Computed properties of Zr5In (P-62m)

The starting structure is a calculated one from the Open Quantum Materials Database.

How was it computed?
We optimised the atoms and lattice with plane-wave r2SCAN in our DFT code, keeping the symmetry. For comparison we relaxed it with the hybrid HSE06 (our DFT code).

Computing times, on virtual CPUs of a shared AMD EPYC server
Method | k-points | One run
r2SCAN (our DFT code) | 8×8×8 | 51 s on 1 CPU
r2SCAN+SOC (our DFT code) | 8×8×8 | 75 s on 2 CPUs
SCAN+rVV10 (VASP) | 8×8×8 | not given
HSE06 (our DFT code) | 7×7×7 | 57 s on 6 CPUs
HISS (our DFT code) | 7×7×7 | 49 s on 6 CPUs
One run is the wall time to compute the 6-atom cell from scratch, at fixed geometry with those k-points, plus any analysis of its bands, orbitals and charges, which differs between methods.

The plasma energy is the unscreened one, from the bands' slopes on the Fermi surface, which was sampled on a fine grid of its own, and not on the k-mesh. It is not the plasmon's energy, which is shifted by transitions between bands. Among metals that have been measured, Drude fits to optical data mostly come within 10% of such values for simple and noble metals. They are up to about 40% lower for transition metals and their compounds, and lower still for strongly correlated ones. The mean over directions is a root mean square. The product ρλ of resistivity and mean free path follows from the Fermi surface alone, which was sampled on a fine grid of its own, and not on the k-mesh. It assumes one mean free path λ for all electrons, and gives neither ρ nor λ by itself. The smaller it is, the less resistivity a thin film's or wire's surfaces add. As a guide to real films it is rough: among metals that have been measured, fits to resistivity against thickness match it for some, and are larger for most, at times tenfold. The mean over directions is a harmonic one. HSE06 tends to make a metal's bands too wide and its moments too large, so a GGA is often nearer to measurement.

Where are the atoms?
The crystal is hexagonal (P-62m). Its primitive cell in POSCAR format:
Zr5In
1.0
5.5467 0 0
-2.7734 4.8036 0
0 0 5.1843
Zr In
5 1
Direct
0.3333 0.6667 0
0.6667 0.3333 0
0.3228 0 0.5
0.6772 0.6772 0.5
0 0.3228 0.5
0 0 0

What is known of its stability?
At 0 K, PBEsol in our DFT code finds an imaginary vibration in a supercell of 48 atoms, which may only come from too few k-points, though HSE06 finds no imaginary vibration at the zone centre.

What does the calculation predict?
Property | r2SCAN | HSE06
Formation energy (eV/atom) | −0.145 | −0.132
Volume per atom (Å³) | 23.02 | 22.99
Drude plasma energy (mean over directions), in eV | 2.51 | n/a
Resistivity times mean free path, ρλ (mean over directions), in 10⁻¹⁶ Ω m² | 22.4 | n/a

It has no band gap in r2SCAN, and the states at the Fermi level are mainly Zr d. It has none in HSE06 or HISS either.